Computed properties of Sn2GeSi7 (Imm2)

The starting structure is that of Si (Fd-3m), with 1/10 of the Si replaced by Ge and 1/5 of the Si replaced by Sn in one ordered arrangement.

How was it computed?
The geometry is from r2SCAN (VASP, 500 eV cutoff) under symmetry constraints. Single-point runs followed with the hybrid HSE06 (VASP). Values from PBEsol (VASP) follow a separate relaxation.

Computing times, on virtual CPUs of a shared Intel Xeon server
Method | k-points | One run
r2SCAN (VASP) | 6×6×6 | 3.5 min on 2 CPUs
PBEsol (VASP) | 6×6×6 | 3.6 min on 1 CPU
MS2 (VASP) | 6×6×6 | 3.5 min on 1 CPU
HSE06 (VASP) | 3×3×3 | 64 s on 4 CPUs
One run is the wall time to compute the 10-atom cell from scratch, at fixed geometry with those k-points, plus any analysis of its bands, orbitals and charges, which differs between methods.

Where are the atoms?
The crystal is orthorhombic (Imm2). Its primitive cell in POSCAR format:
Sn2GeSi7
1.0
0 4.0104 0
0 0 4.0132
14.27 2.0052 -2.0066
Si Ge Sn
7 1 2
Direct
0.3605 0.1395 0.279
0.906 0.094 0.1879
0.7008 0.2992 0.5984
0.5443 0.9557 0.9113
0.0898 0.9102 0.8203
0.9522 0.5478 0.0957
0.4982 0.5018 0.0035
0.7476 0.7524 0.5048
0.3051 0.6949 0.3898
0.1454 0.3546 0.7092

What is known of its stability?
At 0 K, PBEsol finds no imaginary vibration at the zone centre. In r2SCAN it is unstable against its elements.

What does the calculation predict?
Property | Method and value
Band gap (eV) | r2SCAN gives 0.08, HSE06 gives 0.52, PBEsol gives 0.00
Formation energy (eV/atom) | r2SCAN gives 0.107, PBEsol gives 0.096
Volume per atom (Å³) | r2SCAN gives 22.97, PBEsol gives 22.81
Bulk modulus (GPa) | PBEsol gives 77

The r2SCAN gap is so narrow that the bands may be crossed or inverted.